Relaxed structures: HfTiSi4

Films of HfTiSi4 with (010) faces were cut to different thicknesses. Each has the bulk's composition, and bare surfaces. Indices refer to the conventional cell of the ordered crystal (Amm2). The in-plane lattice was held at the bulk's, and all atoms relaxed.

The (010) surface of HfTiSi4 (Amm2), 3.6 Å film, relaxed in PBEsol (GPAW):
12
Lattice="3.6038 0 0 0 13.9068 0 0 0 14.7923" pbc="T T F"
Si 1.802 0.726 5.987
Si 0 13.051 6.034
Si 1.802 10.281 6.633
Si 0 3.77 6.693
Hf 0 8.26 6.963
Ti 1.802 5.633 7.058
Ti 1.802 12.586 7.735
Hf 0 1.307 7.83
Si 0 10.724 8.099
Si 1.802 3.328 8.159
Si 0 6.097 8.759
Si 1.802 7.679 8.805
